Relaxed structures: ZrFeNiSi2

Films of ZrFeNiSi2 with (100) faces were cut to different thicknesses. Each has the bulk's composition, and bare surfaces. The in-plane lattice was held at the bulk's, and all atoms relaxed.

The (100) surface of ZrFeNiSi2 (I-4m2), 3.7 Å film, relaxed in PBEsol:
10
Lattice="3.7128 0 0 0 9.6674 0 0 0 14.8564" pbc="T T F"
Si 1.856 1.035 5.797
Fe 0 2.243 6.196
Si 1.856 8.315 6.633
Zr 1.856 5.278 7.144
Ni 0 7.297 7.159
Zr 0 0.444 7.713
Ni 1.856 2.463 7.697
Si 0 3.482 8.223
Fe 1.856 7.077 8.66
Si 0 5.869 9.06

The (100) surface of ZrFeNiSi2 (I-4m2), 3.7 Å film, relaxed in r2SCAN:
10
Lattice="3.7319 0 0 0 9.6754 0 0 0 14.8564" pbc="T T F"
Si 1.866 1.033 5.798
Fe 0 2.243 6.163
Si 1.866 8.312 6.666
Zr 1.866 5.291 7.148
Ni 0 7.31 7.188
Zr 0 0.453 7.709
Ni 1.866 2.473 7.668
Si 0 3.474 8.191
Fe 1.866 7.08 8.694
Si 0 5.87 9.058

The (100) surface of ZrFeNiSi2 (I-4m2), 5.6 Å film, spin-polarized, relaxed in PBEsol:
15
Lattice="3.7128 0 0 0 9.6674 0 0 0 16.7129" pbc="T T F"
Si 1.856 1.24 6.317
Fe 0 2.499 6.452
Si 1.856 8.493 6.455
Ni 0 7.301 6.611
Zr 1.856 4.696 6.707
Zr 0 0.114 8.356
Ni 1.856 2.304 8.356
Si 0 3.57 8.356
Si 0 5.964 8.356
Fe 1.856 7.261 8.356
Zr 1.856 4.696 10.006
Ni 0 7.301 10.102
Fe 0 2.499 10.261
Si 1.856 8.493 10.258
Si 1.856 1.24 10.396

The (100) surface of ZrFeNiSi2 (I-4m2), 5.6 Å film, spin-polarized, relaxed in r2SCAN (doubtful):
15
Lattice="3.7319 0 0 0 9.6754 0 0 0 16.7129" pbc="T T F"
Si 1.866 1.15 6.341
Fe 0 2.548 6.315
Si 1.866 8.465 6.286
Ni 0 7.276 6.563
Zr 1.866 4.804 6.707
Ni 1.866 2.286 8.356
Si 0 3.593 8.356
Si 0 6 8.356
Fe 1.866 7.41 8.356
Zr 0 9.628 8.356
Zr 1.866 4.804 10.006
Ni 0 7.276 10.15
Si 1.866 1.15 10.372
Fe 0 2.548 10.398
Si 1.866 8.465 10.427

The (100) surface of ZrFeNiSi2 (I-4m2), 7.4 Å film, relaxed in PBEsol:
20
Lattice="3.7128 0 0 0 9.6674 0 0 0 18.5693" pbc="T T F"
Si 1.856 1.337 6.383
Si 1.856 8.572 6.36
Ni 0 7.381 6.509
Fe 0 2.529 6.671
Zr 1.856 4.478 6.727
Si 0 5.945 8.219
Fe 1.856 7.205 8.191
Zr 0 0.082 8.269
Ni 1.856 2.353 8.489
Si 0 3.621 8.582
Si 1.856 8.454 9.988
Ni 0 7.187 10.08
Zr 1.856 4.916 10.3
Si 1.856 1.112 10.35
Fe 0 2.371 10.379
Zr 0 9.312 11.842
Fe 1.856 7.362 11.898
Ni 1.856 2.548 12.06
Si 0 3.739 12.209
Si 0 6.17 12.186

The (100) surface of ZrFeNiSi2 (I-4m2), 7.4 Å film, relaxed in r2SCAN:
20
Lattice="3.7319 0 0 0 9.6754 0 0 0 18.5693" pbc="T T F"
Si 1.866 1.302 6.379
Si 1.866 8.539 6.352
Ni 0 7.367 6.52
Fe 0 2.531 6.61
Zr 1.866 4.549 6.725
Fe 1.866 7.224 8.229
Zr 0 0.067 8.261
Si 0 5.972 8.25
Ni 1.866 2.366 8.449
Si 0 3.622 8.531
Si 1.866 8.459 10.038
Ni 0 7.204 10.12
Si 1.866 1.134 10.319
Fe 0 2.386 10.34
Zr 1.866 4.905 10.308
Zr 0 9.387 11.845
Ni 1.866 2.53 12.049
Fe 1.866 7.369 11.959
Si 0 3.701 12.217
Si 0 6.14 12.19
